Crystal record: NbV3O8 (Cmmm)

The starting structure is that of VO2 (P4_2/mnm), with 1/4 of the V replaced by Nb in one ordered arrangement.

We optimised the atoms and lattice with plane-wave PBE in Quantum ESPRESSO, keeping the symmetry. We then ran rev-vdW-DF2+U (VASP; U = 4.2 eV on Ti d, U = 3.25 eV on V d) on the result. For comparison we relaxed it with the machine-learned potential SevenNet-l3i5.

Computing times, on virtual CPUs of a shared server
Method | k-points | One run
PBE (Quantum ESPRESSO) | 6×6×5 | 2.3 min on 8 CPUs
rev-vdW-DF2+U (VASP) | 6×6×5 | not given
SevenNet-l3i5 | n/a | 1.3 s on 1 CPU
One run is the wall time to compute the 12-atom cell from scratch, at fixed geometry with those k-points, plus any analysis of its bands, orbitals and charges, which differs between methods.

The density of states is a broadened average over interpolated bands, and can be 20% or more from the value at the Fermi level itself. PBE often misses the gap of magnetic compounds like this one. The spins were started parallel, and another order may lie lower.

data_NbV3O8
_symmetry_space_group_name_H-M 'Cmmm'
_symmetry_Int_Tables_number 65
_cell_length_a 6.553
_cell_length_b 6.589
_cell_length_c 5.839
_cell_angle_alpha 90
_cell_angle_beta 90
_cell_angle_gamma 90
loop_
_atom_site_label
_atom_site_fract_x
_atom_site_fract_y
_atom_site_fract_z
O1 0.2969 0 0
O2 0 0.2024 0.2455
O3 0.3077 0 0.5
V1 0 0 0
V2 0 0.5 0.2364
Nb1 0 0 0.5

Property | Method and value
Formation energy (eV/atom) | PBE gives −2.439
Spin moment per atom (μB) | PBE gives 0.33, rev-vdW-DF2+U gives 0.33
Volume per atom (Å³) | PBE gives 10.51, SevenNet-l3i5 gives 10.98
Bulk modulus (GPa) | SevenNet-l3i5 gives 206
Density of states within 0.4 eV of E_F (states/eV per atom) | PBE gives 0.45, rev-vdW-DF2+U gives 0.36

It has no band gap in PBE, and the states at the Fermi level are mainly V d.

At 0 K, SevenNet-l3i5 finds it unstable, with imaginary vibration at the zone centre (down to 73i cm⁻¹).